Monoclinic InSbGaAl2As5 from first principles

This crystal was modelled from In2GaAl2As5 (Cm; itself made from InAs by substitution) by replacing 50% of the In by Sb in an ordered pattern.

PBEsol: plane-wave DFT (GPAW), gave the structure
HSE06@PBE: hybrid DFT (GPAW), at the PBEsol geometry
PET-MAD-S 1.6: machine-learned potential, relaxed for itself

Computing times, on virtual CPUs of a shared server
Method | k-points | One run
PBEsol (GPAW) | 6×6×6 | 4.3 min on 8 CPUs
SCAN (VASP) | 6×6×6 | not given
HSE06@PBE (GPAW) | 4×4×4 | 19 min on 4 CPUs
PET-MAD-S 1.6 | n/a | under 1 s on 1 CPU
One run is the wall time to compute the 10-atom cell from scratch, at fixed geometry with those k-points, plus any analysis of its bands, orbitals and charges, which differs between methods.

The HSE06@PBE k-mesh misses a band edge, which was reached by a step of 0.20 eV along the PBEsol bands.

Band gap (eV): PBEsol gives 0.26, HSE06@PBE gives 0.71
Formation energy (eV/atom): PBEsol gives −0.155, PET-MAD-S 1.6 gives −0.281
Volume per atom (Å³): PBEsol gives 25.10, PET-MAD-S 1.6 gives 25.40

The tight-binding model GFN1-xTB has no result, as it failed a test of convergence.

At 0 K, PET-MAD-S 1.6 finds it unstable against strain.

The crystal is monoclinic (Cm). Its primitive cell in JSON:
{"lattice_angstrom": [[0.0, -4.1115, 0.0], [-7.1042, 2.0558, -0.4176], [-2.4729, 2.0558, -8.7382]], "species": ["Al", "Al", "Ga", "As", "As", "As", "As", "As", "Sb", "In"], "fractional": [[0.7801, 0.5982, 0.962], [0.9999, 0.2499, 0.75], [0.4206, 0.4894, 0.3517], [0.9585, 0.9407, 0.9762], [0.6049, 0.8183, 0.3915], [0.1903, 0.5655, 0.815], [0.8222, 0.4056, 0.2388], [0.4163, 0.2239, 0.6087], [0.5911, 0.0769, 0.1054], [0.2162, 0.8817, 0.5508]]}